Computed properties of La4Y4BiSb3 (I4mm)

La4Y4BiSb3 was derived from LaYBi (P4/nmm) by replacing 75% of the Bi by Sb in an ordered pattern.

r2SCAN: meta-GGA DFT, gave the structure
HSE06: hybrid DFT, relaxed for itself
PBEsol: plane-wave DFT, relaxed for itself
PET-MAD-S 1.6: machine-learned potential, relaxed for itself

Computing times, on virtual CPUs of a shared AMD EPYC server
Method | k-points | One run
r2SCAN | 5×5×5 | 1.9 min on 1 CPU
PBEsol | 5×5×5 | 69 s on 1 CPU
r2SCAN+SOC | 5×5×5 | 2 min on 2 CPUs
HSE06 | 5×5×5 | 69 s on 8 CPUs
PET-MAD-S 1.6 | n/a | under 1 s on 1 CPU
One run is the wall time to compute the 12-atom cell from scratch, at fixed geometry with those k-points, plus any analysis of its bands, orbitals and charges, which differs between methods.

HSE06 tends to make a metal's bands too wide and its moments too large, so a GGA is often nearer to measurement. The density of states is a broadened average over interpolated bands, and can be 20% or more from the value at the Fermi level itself.

The crystal is tetragonal, I4mm (No. 107), with a = 6.551 Å, c = 17.763 Å. Its sites are Y 8c (0.249, 0.249, 0.2490); La 4b (0, 1/2, 0.4270), 2a (0, 0, 0.5738), 2a (0, 0, 0.0758); Sb 4b (0, 1/2, 0.1175), 2a (0, 0, 0.3821); Bi 2a (0, 0, 0.8834).

Property | r2SCAN | HSE06 | PBEsol | PET-MAD-S 1.6
Formation energy (eV/atom) | −0.995 | −1.019 | −0.859 | −0.973
Volume per atom (Å³) | 31.77 | 31.50 | 30.38 | 31.44
Bulk modulus (GPa) | n/a | n/a | n/a | 52
Density of states within 0.4 eV of E_F (states/eV per atom) | 0.90 | 0.66 | 1.13 | n/a

It has no band gap in r2SCAN, and the states at the Fermi level are mainly La d and Y d. It has none in HSE06 either.

At 0 K, r2SCAN finds no imaginary vibration at the zone centre.